Relaxed structures: TaNb2W2Mo

One point defect at a time was put into TaNb2W2Mo: Nb vacancy (14-fold site); Mo vacancy. The perfect cell has 24 atoms. Its lattice was held, and the atoms relaxed.

A neutral Nb vacancy (14-fold site) in TaNb2W2Mo (Amm2), 24-atom cell, relaxed in r2SCAN:
23
Lattice="-6.419 4.5322 0 -6.419 -4.5322 0 -3.2095 2.2661 6.9081" pbc="T T T"
Nb -11.202 -0.085 2.3
Nb -8.059 -0.083 2.295
Nb -4.779 0.083 2.295
Nb -8.055 4.617 2.3
Nb -6.419 -2.261 2.355
Nb -9.629 2.266 2.36
Nb -6.419 2.261 2.355
W -8.056 -2.271 4.643
W -9.63 -0.019 4.605
W -6.419 0 4.592
W -11.241 2.264 4.64
W -8.016 2.268 4.64
W -4.782 2.271 4.643
W -6.419 4.532 4.597
W -9.627 4.551 4.605
Mo -6.416 2.248 6.849
Mo -12.841 2.284 6.849
Ta -11.28 -0.002 6.891
Ta -8.039 -0.002 6.872
Mo -9.629 2.266 6.866
Mo -3.21 2.266 6.875
Ta -11.218 4.534 6.872
Ta -7.977 4.534 6.891

A neutral Nb vacancy (14-fold site) in TaNb2W2Mo (Amm2), 24-atom cell, relaxed in PBEsol:
23
Lattice="-6.383 4.5122 0 -6.383 -4.5122 0 -3.1915 2.2561 6.8404" pbc="T T T"
Nb -6.385 -2.252 2.326
Nb -11.141 -0.076 2.277
Nb -8.012 -0.075 2.273
Nb -4.754 0.075 2.273
Nb -9.574 2.256 2.33
Nb -6.381 2.252 2.326
Nb -8.008 4.588 2.277
W -6.383 0 4.546
W -8.009 -2.261 4.592
W -9.577 -0.017 4.56
W -11.177 2.254 4.59
W -7.972 2.259 4.59
W -4.757 2.261 4.592
W -9.572 4.529 4.56
W -6.383 4.512 4.552
Ta -11.214 -0.003 6.829
Ta -7.993 -0.001 6.809
Mo -6.378 2.239 6.787
Mo -12.771 2.273 6.787
Mo -9.574 2.256 6.804
Mo -3.191 2.256 6.81
Ta -11.156 4.513 6.809
Ta -7.935 4.515 6.829

A neutral Nb vacancy (14-fold site) in TaNb2W2Mo (Amm2), 24-atom cell, relaxed in r2SCAN+SOC:
23
Lattice="-6.4216 4.5329 0 -6.4216 -4.5329 0 -3.2108 2.2664 6.9072" pbc="T T T"
Nb -11.207 -0.085 2.298
Nb -8.063 -0.084 2.293
Nb -4.78 0.084 2.293
Nb -8.058 4.618 2.298
Nb -6.42 -2.262 2.356
Nb -9.632 2.266 2.36
Nb -6.423 2.262 2.356
W -8.059 -2.272 4.644
W -9.634 -0.017 4.605
W -6.422 0 4.59
W -11.245 2.264 4.641
W -8.019 2.269 4.641
W -4.784 2.272 4.644
W -9.631 4.55 4.605
W -6.422 4.533 4.596
Mo -6.418 2.248 6.846
Mo -12.846 2.284 6.846
Ta -11.283 -0.003 6.891
Ta -8.042 -0.002 6.871
Mo -9.632 2.266 6.865
Mo -3.211 2.266 6.873
Ta -11.223 4.535 6.871
Ta -7.981 4.536 6.891

A neutral Mo vacancy in TaNb2W2Mo (Amm2), 24-atom cell, relaxed in r2SCAN:
23
Lattice="-6.419 4.5322 0 -6.419 -4.5322 0 -3.2095 2.2661 6.9081" pbc="T T T"
Nb -11.263 -0.012 2.275
Nb -8.035 -0.007 2.298
Nb -4.803 0.007 2.298
Nb -9.629 2.266 2.342
Nb -3.21 2.266 2.345
Nb -7.994 4.545 2.275
Nb -6.421 -2.237 2.366
Nb -6.417 2.237 2.366
W -9.627 -0.016 4.598
W -6.419 0 4.613
W -9.63 4.548 4.598
W -6.419 4.532 4.603
W -8.042 -2.272 4.687
W -11.237 2.262 4.669
W -8.02 2.27 4.669
W -4.796 2.272 4.687
Ta -11.221 -0.053 6.846
Mo -9.629 2.266 6.848
Ta -8.036 4.586 6.846
Ta -8.046 -0.053 6.856
Mo -12.835 2.269 6.861
Mo -6.422 2.263 6.861
Ta -11.211 4.585 6.856

A neutral Mo vacancy in TaNb2W2Mo (Amm2), 24-atom cell, relaxed in PBEsol:
23
Lattice="-6.383 4.5122 0 -6.383 -4.5122 0 -3.1915 2.2561 6.8404" pbc="T T T"
Nb -6.387 -2.231 2.337
Nb -11.197 -0.012 2.255
Nb -7.989 -0.005 2.273
Nb -4.777 0.005 2.273
Nb -6.379 2.231 2.337
Nb -9.574 2.256 2.313
Nb -3.191 2.256 2.319
Nb -7.952 4.524 2.255
W -7.997 -2.262 4.634
W -9.575 -0.014 4.552
W -6.383 0 4.57
W -11.174 2.252 4.616
W -7.975 2.26 4.616
W -4.769 2.262 4.634
W -9.574 4.526 4.552
W -6.383 4.512 4.56
Ta -11.158 -0.05 6.788
Ta -8 -0.051 6.796
Mo -12.76 2.259 6.798
Mo -9.574 2.256 6.788
Mo -6.389 2.254 6.798
Ta -11.149 4.563 6.796
Ta -7.991 4.563 6.788

A neutral Mo vacancy in TaNb2W2Mo (Amm2), 24-atom cell, relaxed in r2SCAN+SOC:
23
Lattice="-6.4216 4.5329 0 -6.4216 -4.5329 0 -3.2108 2.2664 6.9072" pbc="T T T"
Nb -11.267 -0.012 2.272
Nb -8.038 -0.007 2.296
Nb -4.805 0.007 2.296
Nb -9.632 2.266 2.342
Nb -3.211 2.266 2.346
Nb -7.997 4.545 2.272
Nb -6.424 -2.237 2.367
Nb -6.42 2.237 2.367
W -9.631 -0.014 4.596
W -6.422 0 4.613
W -9.634 4.547 4.596
W -6.422 4.533 4.601
W -8.045 -2.272 4.689
W -11.241 2.263 4.67
W -8.024 2.27 4.67
W -4.798 2.272 4.689
Ta -11.225 -0.053 6.846
Mo -9.632 2.266 6.847
Ta -8.04 4.586 6.846
Ta -8.05 -0.052 6.855
Mo -12.84 2.269 6.859
Mo -6.425 2.263 6.859
Ta -11.215 4.585 6.855
